Relaxed structures: Ti4CN

Films of Ti4CN with (100) faces were cut to different thicknesses. Each has the bulk's composition, and bare surfaces. Indices refer to the conventional cell of the ordered crystal (Cmmm). On the tetragonal axes of the simpler crystal in which C and N aren't told apart, (100) is of the type {110}. The in-plane lattice was held at the bulk's, and all atoms relaxed.

Ti4CN (Cmmm), relaxed in PBE (VASP):
{"group": "Cmmm", "cell": {"a": 7.053, "b": 7.056, "c": 3.087}, "sites": [["C", "2c", 0, 0.5, 0.5], ["N", "2a", 0, 0, 0], ["Ti", "4h", 0.2012, 0, 0.5], ["Ti", "4i", 0, 0.2963, 0]]}

The (100) surface of Ti4CN (Cmmm), 3.5 Å film, relaxed in PBE (VASP):
6
Lattice="3.0875 0 0 0 7.0555 0 0 0 15.8376" pbc="T T F"
Ti 1.544 3.528 6.63
C 1.544 0 7.919
Ti 0 1.387 7.919
N 0 3.528 7.919
Ti 0 5.669 7.919
Ti 1.544 3.528 9.207

The (100) surface of Ti4CN (Cmmm), 7.1 Å film, relaxed in PBE (VASP):
12
Lattice="3.0875 0 0 0 7.0555 0 0 0 19.3641" pbc="T T F"
Ti 1.544 3.528 6.67
C 1.544 0 7.837
Ti 0 1.413 7.901
Ti 0 5.643 7.901
N 0 3.528 7.968
Ti 1.544 3.528 9.365
Ti 1.544 0 9.999
N 0 0 11.396
Ti 0 2.115 11.463
C 1.544 3.528 11.527
Ti 0 4.94 11.463
Ti 1.544 0 12.694

The (100) surface of Ti4CN (Cmmm), 10.6 Å film, relaxed in PBE (VASP):
18
Lattice="3.0875 0 0 0 7.0555 0 0 0 22.8906" pbc="T T F"
Ti 1.544 3.528 6.648
C 1.544 0 7.852
Ti 0 1.412 7.909
Ti 0 5.643 7.909
N 0 3.528 7.958
Ti 1.544 3.528 9.351
Ti 1.544 0 10.022
N 0 0 11.445
Ti 0 2.082 11.445
C 1.544 3.528 11.445
Ti 0 4.974 11.445
Ti 1.544 0 12.869
Ti 1.544 3.528 13.54
N 0 3.528 14.932
C 1.544 0 15.039
Ti 0 1.412 14.981
Ti 0 5.643 14.981
Ti 1.544 3.528 16.243

The (100) surface of Ti4CN (Cmmm), 14.1 Å film, relaxed in PBE (VASP):
24
Lattice="3.0875 0 0 0 7.0555 0 0 0 26.4171" pbc="T T F"
Ti 1.544 3.528 6.653
C 1.544 0 7.846
Ti 0 1.412 7.906
Ti 0 5.644 7.906
N 0 3.528 7.964
Ti 1.544 3.528 9.357
Ti 1.544 0 10.014
N 0 0 11.436
Ti 0 2.087 11.453
C 1.544 3.528 11.458
Ti 0 4.968 11.453
Ti 1.544 0 12.857
Ti 1.544 3.528 13.56
C 1.544 0 14.959
Ti 0 1.441 14.965
N 0 3.528 14.981
Ti 0 5.615 14.965
Ti 1.544 3.528 16.403
Ti 1.544 0 17.06
N 0 0 18.453
Ti 0 2.116 18.511
Ti 0 4.94 18.511
C 1.544 3.528 18.572
Ti 1.544 0 19.764
